Triclinic W4AlIn3O16 from first principles

This crystal was built from WAlO4 (C2/m) by rearranging the Al and W atoms into a pattern of space group Cc, then replacing 75% of the Al by In in an ordered pattern.

How was it computed?
r2SCAN: meta-GGA DFT (VASP), gave the structure
CHGNet 0.3.0: machine-learned potential, relaxed for itself

Computing times, on virtual CPUs of a shared Intel Xeon server
Method | k-points | One run
r2SCAN (VASP) | 6×6×6 | 11 min on 16 CPUs
CHGNet 0.3.0 | n/a | under 1 s on 1 CPU
One run is the wall time to compute the 24-atom cell from scratch, at fixed geometry with those k-points, plus any analysis of its bands, orbitals and charges, which differs between methods.

The density of states is a broadened average over interpolated bands, and can be 20% or more from the value at the Fermi level itself.

Where are the atoms?
Triclinic, P-1 (No. 2), with a = 6.325 Å, b = 7.342 Å, c = 7.355 Å, α = 78.8°, β = 64.8°, γ = 64.8°
O 2i (0.115, 0.704, 0.507), 2i (0.182, 0.187, 0.994), 2i (0.621, 0.206, 0.000), 2i (0.323, 0.294, 0.509), 2i (0.643, 0.483, 0.189), 2i (0.651, 0.006, 0.698), 2i (0.831, 0.017, 0.327), 2i (0.171, 0.505, 0.205)
Al 1b (0, 0, 1/2)
In 1c (0, 1/2, 0), 1h (1/2, 1/2, 1/2), 1a (0, 0, 0)
W 1e (1/2, 1/2, 0), 1f (1/2, 0, 1/2), 1d (1/2, 0, 0), 1g (0, 1/2, 1/2)

What is known of its stability?
At 0 K, CHGNet 0.3.0 finds no imaginary vibration in a supercell of 48 atoms. Its r2SCAN energy of mixing from WAlO4 and WInO4 in the I41/a structure is +29 meV/atom.

What does the calculation predict?
Method | Formation energy (eV/atom) | Volume per atom (Å³) | Bulk modulus (GPa) | Density of states within 0.4 eV of E_F (states/eV per atom)
r2SCAN | −2.136 | 11.65 | n/a | 0.40
CHGNet 0.3.0 | n/a | 12.25 | 160 | n/a

It has no band gap in r2SCAN, and the states at the Fermi level are mainly W d.